Relaxed structures: Mg3RuZn8

In Mg3RuZn8, one Mg atom in 9 (next to 1 Mg, 3 Ru and 12 Zn) was replaced by Cu, Cd or Sn. All runs used one cell of 36 atoms, in which the atoms and the lattice relaxed.

Mg3RuZn8 (P3m1), relaxed in r2SCAN (our DFT code):
{"group": "P3m1", "cell": {"a": 5.052, "c": 8.12}, "sites": [["Mg", "1a", 0, 0, 0.0009], ["Mg", "1a", 0, 0, 0.3909], ["Mg", "1b", "1/3", "2/3", 0.5394], ["Ru", "1b", "1/3", "2/3", 0.8987], ["Zn", "1c", "2/3", "1/3", 0.4456], ["Zn", "1c", "2/3", "1/3", 0.9497], ["Zn", "3d", 0.0109, 0.5054, 0.1941], ["Zn", "3d", 0.3268, 0.1634, 0.7082]]}

Mg3RuZn8 (P3m1), relaxed in PBEsol (our DFT code):
{"group": "P3m1", "cell": {"a": 5.036, "c": 8.083}, "sites": [["Mg", "1a", 0, 0, 0.0012], ["Mg", "1a", 0, 0, 0.3907], ["Mg", "1c", "2/3", "1/3", 0.5391], ["Ru", "1c", "2/3", "1/3", 0.8987], ["Zn", "1b", "1/3", "2/3", 0.4458], ["Zn", "1b", "1/3", "2/3", 0.9497], ["Zn", "3d", 0.1633, 0.3267, 0.7083], ["Zn", "3d", 0.5054, 0.0109, 0.1941]]}

Mg3RuZn8 (P3m1), relaxed in SOGGA (VASP):
{"group": "P3m1", "cell": {"a": 5.024, "c": 8.071}, "sites": [["Mg", "1a", 0, 0, 0.6093], ["Mg", "1a", 0, 0, 0.9984], ["Mg", "1c", "2/3", "1/3", 0.4621], ["Ru", "1c", "2/3", "1/3", 0.1016], ["Zn", "1b", "1/3", "2/3", 0.0502], ["Zn", "1b", "1/3", "2/3", 0.5539], ["Zn", "3d", 0.1634, 0.3269, 0.2915], ["Zn", "3d", 0.5053, 0.0106, 0.8059]]}

Mg3RuZn8 (P3m1), relaxed in r2SCAN+SOC (our DFT code):
{"group": "P3m1", "cell": {"a": 5.052, "c": 8.12}, "sites": [["Mg", "1a", 0, 0, 0.6091], ["Mg", "1a", 0, 0, 0.9991], ["Mg", "1b", "1/3", "2/3", 0.4606], ["Ru", "1b", "1/3", "2/3", 0.1012], ["Zn", "1c", "2/3", "1/3", 0.0503], ["Zn", "1c", "2/3", "1/3", 0.5544], ["Zn", "3d", 0.0108, 0.5054, 0.8059], ["Zn", "3d", 0.3268, 0.1634, 0.2918]]}

Mg3RuZn8 (P3m1), relaxed in HSE06 (our DFT code):
{"group": "P3m1", "cell": {"a": 5.109, "c": 8.189}, "sites": [["Mg", "1a", 0, 0, 0.3916], ["Mg", "1a", 0, 0, 0.9998], ["Mg", "1b", "1/3", "2/3", 0.5429], ["Ru", "1b", "1/3", "2/3", 0.8998], ["Zn", "1c", "2/3", "1/3", 0.4445], ["Zn", "1c", "2/3", "1/3", 0.9493], ["Zn", "3d", 0.0115, 0.5057, 0.1927], ["Zn", "3d", 0.3266, 0.1633, 0.7088]]}

Cu substituting for Mg (next to 1 Mg, 3 Ru and 12 Zn) in Mg3RuZn8 (P3m1), 1 in 9, relaxed in r2SCAN (our DFT code):
{"group": "P31m", "cell": {"a": 8.722, "c": 8.087}, "sites": [["Cu", "1a", 0, 0, 0.9922], ["Mg", "1a", 0, 0, 0.6145], ["Mg", "2b", "1/3", "2/3", 0.6088], ["Mg", "2b", "1/3", "2/3", 0.9996], ["Mg", "3c", 0, 0.6683, 0.4603], ["Ru", "3c", 0, 0.6643, 0.1019], ["Zn", "3c", 0, 0.1609, 0.2824], ["Zn", "3c", 0, 0.3318, 0.5545], ["Zn", "3c", 0, 0.335, 0.0502], ["Zn", "3c", 0, 0.5064, 0.8048], ["Zn", "6d", 0.1595, 0.8304, 0.8097], ["Zn", "6d", 0.1697, 0.5029, 0.2931]]}

Cu substituting for Mg (next to 1 Mg, 3 Ru and 12 Zn) in Mg3RuZn8 (P3m1), 1 in 9, relaxed in PBEsol (our DFT code):
{"group": "P31m", "cell": {"a": 8.694, "c": 8.049}, "sites": [["Cu", "1a", 0, 0, 0.0077], ["Mg", "1a", 0, 0, 0.3851], ["Mg", "2b", "1/3", "2/3", 0.0007], ["Mg", "2b", "1/3", "2/3", 0.3908], ["Mg", "3c", 0, 0.3315, 0.5392], ["Ru", "3c", 0, 0.3353, 0.8979], ["Zn", "3c", 0, 0.4934, 0.1956], ["Zn", "3c", 0, 0.6642, 0.9498], ["Zn", "3c", 0, 0.6686, 0.4458], ["Zn", "3c", 0, 0.8391, 0.7182], ["Zn", "6d", 0.1595, 0.3289, 0.1901], ["Zn", "6d", 0.1698, 0.6668, 0.7069]]}

Cu substituting for Mg (next to 1 Mg, 3 Ru and 12 Zn) in Mg3RuZn8 (P3m1), 1 in 9, relaxed in SOGGA (VASP):
{"group": "P31m", "cell": {"a": 8.672, "c": 8.038}, "sites": [["Cu", "1a", 0, 0, 0.0079], ["Mg", "1a", 0, 0, 0.3853], ["Mg", "2b", "1/3", "2/3", 0.0013], ["Mg", "2b", "1/3", "2/3", 0.3908], ["Mg", "3c", 0, 0.3317, 0.5381], ["Ru", "3c", 0, 0.3349, 0.8977], ["Zn", "3c", 0, 0.4936, 0.1954], ["Zn", "3c", 0, 0.6648, 0.9499], ["Zn", "3c", 0, 0.6684, 0.4461], ["Zn", "3c", 0, 0.8389, 0.7178], ["Zn", "6d", 0.1595, 0.3288, 0.1902], ["Zn", "6d", 0.1697, 0.6667, 0.7073]]}

Cu substituting for Mg (next to 1 Mg, 3 Ru and 12 Zn) in Mg3RuZn8 (P3m1), 1 in 9, relaxed in r2SCAN+SOC (our DFT code):
{"group": "P31m", "cell": {"a": 8.72, "c": 8.091}, "sites": [["Cu", "1a", 0, 0, 0.9925], ["Mg", "1a", 0, 0, 0.6144], ["Mg", "2b", "1/3", "2/3", 0.6088], ["Mg", "2b", "1/3", "2/3", 0.9996], ["Mg", "3c", 0, 0.6683, 0.4603], ["Ru", "3c", 0, 0.6644, 0.1019], ["Zn", "3c", 0, 0.1609, 0.2827], ["Zn", "3c", 0, 0.332, 0.5545], ["Zn", "3c", 0, 0.3346, 0.0502], ["Zn", "3c", 0, 0.5063, 0.805], ["Zn", "6d", 0.1596, 0.8304, 0.8096], ["Zn", "6d", 0.1696, 0.5029, 0.293]]}

Cu substituting for Mg (next to 1 Mg, 3 Ru and 12 Zn) in Mg3RuZn8 (P3m1), 1 in 9, relaxed in HSE06 (our DFT code):
{"group": "P31m", "cell": {"a": 8.829, "c": 8.158}, "sites": [["Cu", "1a", 0, 0, 0.0076], ["Mg", "1a", 0, 0, 0.3882], ["Mg", "2b", "1/3", "2/3", 0.3917], ["Mg", "2b", "1/3", "2/3", 0.9987], ["Mg", "3c", 0, 0.6685, 0.5437], ["Ru", "3c", 0, 0.6614, 0.8989], ["Zn", "3c", 0, 0.161, 0.7214], ["Zn", "3c", 0, 0.3302, 0.4441], ["Zn", "3c", 0, 0.341, 0.9491], ["Zn", "3c", 0, 0.5074, 0.1965], ["Zn", "6d", 0.1593, 0.8305, 0.187], ["Zn", "6d", 0.1703, 0.5027, 0.7063]]}

Cd substituting for Mg (next to 1 Mg, 3 Ru and 12 Zn) in Mg3RuZn8 (P3m1), 1 in 9, relaxed in r2SCAN (our DFT code):
{"group": "P31m", "cell": {"a": 8.762, "c": 8.121}, "sites": [["Cd", "1a", 0, 0, 0.9925], ["Mg", "1a", 0, 0, 0.6091], ["Mg", "2b", "1/3", "2/3", 0.6082], ["Mg", "2b", "1/3", "2/3", 0.9999], ["Mg", "3c", 0, 0.6667, 0.4607], ["Ru", "3c", 0, 0.6641, 0.1021], ["Zn", "3c", 0, 0.1636, 0.2915], ["Zn", "3c", 0, 0.3333, 0.5546], ["Zn", "3c", 0, 0.337, 0.0506], ["Zn", "3c", 0, 0.5053, 0.805], ["Zn", "6d", 0.162, 0.8269, 0.8059], ["Zn", "6d", 0.17, 0.5033, 0.2926]]}

Cd substituting for Mg (next to 1 Mg, 3 Ru and 12 Zn) in Mg3RuZn8 (P3m1), 1 in 9, relaxed in PBEsol (our DFT code):
{"group": "P31m", "cell": {"a": 8.732, "c": 8.082}, "sites": [["Cd", "1a", 0, 0, 0.9922], ["Mg", "1a", 0, 0, 0.6096], ["Mg", "2b", "1/3", "2/3", 0.6086], ["Mg", "2b", "1/3", "2/3", 0.9995], ["Mg", "3c", 0, 0.6668, 0.4612], ["Ru", "3c", 0, 0.6645, 0.1022], ["Zn", "3c", 0, 0.1635, 0.2911], ["Zn", "3c", 0, 0.3332, 0.5543], ["Zn", "3c", 0, 0.3369, 0.0506], ["Zn", "3c", 0, 0.5054, 0.805], ["Zn", "6d", 0.1619, 0.8271, 0.8061], ["Zn", "6d", 0.17, 0.5033, 0.2925]]}

Cd substituting for Mg (next to 1 Mg, 3 Ru and 12 Zn) in Mg3RuZn8 (P3m1), 1 in 9, relaxed in SOGGA (VASP):
{"group": "P31m", "cell": {"a": 8.711, "c": 8.071}, "sites": [["Cd", "1a", 0, 0, 0.0079], ["Mg", "1a", 0, 0, 0.3906], ["Mg", "2b", "1/3", "2/3", 0.001], ["Mg", "2b", "1/3", "2/3", 0.3915], ["Mg", "3c", 0, 0.3332, 0.5378], ["Ru", "3c", 0, 0.3352, 0.8976], ["Zn", "3c", 0, 0.4948, 0.1948], ["Zn", "3c", 0, 0.6636, 0.9494], ["Zn", "3c", 0, 0.6667, 0.446], ["Zn", "3c", 0, 0.8364, 0.7089], ["Zn", "6d", 0.1619, 0.3347, 0.194], ["Zn", "6d", 0.1699, 0.6666, 0.7077]]}

Cd substituting for Mg (next to 1 Mg, 3 Ru and 12 Zn) in Mg3RuZn8 (P3m1), 1 in 9, relaxed in r2SCAN+SOC (our DFT code):
{"group": "P31m", "cell": {"a": 8.76, "c": 8.122}, "sites": [["Cd", "1a", 0, 0, 0.0074], ["Mg", "1a", 0, 0, 0.3909], ["Mg", "2b", "1/3", "2/3", 0.0001], ["Mg", "2b", "1/3", "2/3", 0.3918], ["Mg", "3c", 0, 0.3333, 0.5393], ["Ru", "3c", 0, 0.3358, 0.8979], ["Zn", "3c", 0, 0.4947, 0.1949], ["Zn", "3c", 0, 0.6631, 0.9493], ["Zn", "3c", 0, 0.6667, 0.4454], ["Zn", "3c", 0, 0.8364, 0.7084], ["Zn", "6d", 0.162, 0.3351, 0.1942], ["Zn", "6d", 0.17, 0.6667, 0.7074]]}

Cd substituting for Mg (next to 1 Mg, 3 Ru and 12 Zn) in Mg3RuZn8 (P3m1), 1 in 9, relaxed in HSE06 (our DFT code):
{"group": "P31m", "cell": {"a": 8.861, "c": 8.191}, "sites": [["Cd", "1a", 0, 0, 0.0064], ["Mg", "1a", 0, 0, 0.3919], ["Mg", "2b", "1/3", "2/3", 0.3924], ["Mg", "2b", "1/3", "2/3", 0.9989], ["Mg", "3c", 0, 0.3334, 0.5428], ["Ru", "3c", 0, 0.3372, 0.8988], ["Zn", "3c", 0, 0.4942, 0.1945], ["Zn", "3c", 0, 0.6615, 0.9489], ["Zn", "3c", 0, 0.667, 0.4444], ["Zn", "3c", 0, 0.8364, 0.7096], ["Zn", "6d", 0.1616, 0.3348, 0.1922], ["Zn", "6d", 0.1701, 0.6668, 0.7076]]}

Sn substituting for Mg (next to 1 Mg, 3 Ru and 12 Zn) in Mg3RuZn8 (P3m1), 1 in 9, relaxed in r2SCAN (our DFT code):
{"group": "P31m", "cell": {"a": 8.788, "c": 8.121}, "sites": [["Mg", "1a", 0, 0, 0.3875], ["Mg", "2b", "1/3", "2/3", 0.0008], ["Mg", "2b", "1/3", "2/3", 0.392], ["Mg", "3c", 0, 0.3333, 0.5378], ["Ru", "3c", 0, 0.3258, 0.8998], ["Sn", "1a", 0, 0, 0.0042], ["Zn", "3c", 0, 0.4942, 0.1966], ["Zn", "3c", 0, 0.6587, 0.9495], ["Zn", "3c", 0, 0.667, 0.4455], ["Zn", "3c", 0, 0.8352, 0.7041], ["Zn", "6d", 0.1644, 0.3392, 0.1963], ["Zn", "6d", 0.1705, 0.6674, 0.7071]]}

Sn substituting for Mg (next to 1 Mg, 3 Ru and 12 Zn) in Mg3RuZn8 (P3m1), 1 in 9, relaxed in PBEsol (our DFT code):
{"group": "P31m", "cell": {"a": 8.761, "c": 8.086}, "sites": [["Mg", "1a", 0, 0, 0.3877], ["Mg", "2b", "1/3", "2/3", 0.0011], ["Mg", "2b", "1/3", "2/3", 0.3915], ["Mg", "3c", 0, 0.3334, 0.5376], ["Ru", "3c", 0, 0.3267, 0.8994], ["Sn", "1a", 0, 0, 0.0047], ["Zn", "3c", 0, 0.4942, 0.1964], ["Zn", "3c", 0, 0.6591, 0.9495], ["Zn", "3c", 0, 0.6669, 0.4456], ["Zn", "3c", 0, 0.8353, 0.7043], ["Zn", "6d", 0.1642, 0.339, 0.1961], ["Zn", "6d", 0.1706, 0.6675, 0.7074]]}

Sn substituting for Mg (next to 1 Mg, 3 Ru and 12 Zn) in Mg3RuZn8 (P3m1), 1 in 9, relaxed in SOGGA (VASP):
{"group": "P31m", "cell": {"a": 8.735, "c": 8.076}, "sites": [["Mg", "1a", 0, 0, 0.6121], ["Mg", "2b", "1/3", "2/3", 0.6085], ["Mg", "2b", "1/3", "2/3", 0.9984], ["Mg", "3c", 0, 0.6667, 0.4636], ["Ru", "3c", 0, 0.674, 0.1006], ["Sn", "1a", 0, 0, 0.9957], ["Zn", "3c", 0, 0.1648, 0.2956], ["Zn", "3c", 0, 0.3334, 0.554], ["Zn", "3c", 0, 0.3402, 0.0504], ["Zn", "3c", 0, 0.5057, 0.804], ["Zn", "6d", 0.1642, 0.8258, 0.8038], ["Zn", "6d", 0.1703, 0.5032, 0.2923]]}

Sn substituting for Mg (next to 1 Mg, 3 Ru and 12 Zn) in Mg3RuZn8 (P3m1), 1 in 9, relaxed in r2SCAN+SOC (our DFT code):
{"group": "P31m", "cell": {"a": 8.786, "c": 8.122}, "sites": [["Mg", "1a", 0, 0, 0.3874], ["Mg", "2b", "1/3", "2/3", 0.0009], ["Mg", "2b", "1/3", "2/3", 0.392], ["Mg", "3c", 0, 0.3332, 0.5377], ["Ru", "3c", 0, 0.3258, 0.8994], ["Sn", "1a", 0, 0, 0.0042], ["Zn", "3c", 0, 0.4941, 0.1962], ["Zn", "3c", 0, 0.6593, 0.9495], ["Zn", "3c", 0, 0.6667, 0.4455], ["Zn", "3c", 0, 0.8352, 0.7039], ["Zn", "6d", 0.1644, 0.3391, 0.1966], ["Zn", "6d", 0.1704, 0.6672, 0.7073]]}

Sn substituting for Mg (next to 1 Mg, 3 Ru and 12 Zn) in Mg3RuZn8 (P3m1), 1 in 9, relaxed in HSE06 (our DFT code):
{"group": "P31m", "cell": {"a": 8.888, "c": 8.19}, "sites": [["Mg", "1a", 0, 0, 0.6123], ["Mg", "2b", "1/3", "2/3", 0.0002], ["Mg", "2b", "1/3", "2/3", 0.6075], ["Mg", "3c", 0, 0.6665, 0.4591], ["Ru", "3c", 0, 0.673, 0.1], ["Sn", "1a", 0, 0, 0.9965], ["Zn", "3c", 0, 0.1644, 0.2945], ["Zn", "3c", 0, 0.3329, 0.5554], ["Zn", "3c", 0, 0.3416, 0.0508], ["Zn", "3c", 0, 0.5064, 0.8042], ["Zn", "6d", 0.1638, 0.8253, 0.8056], ["Zn", "6d", 0.171, 0.5026, 0.2923]]}
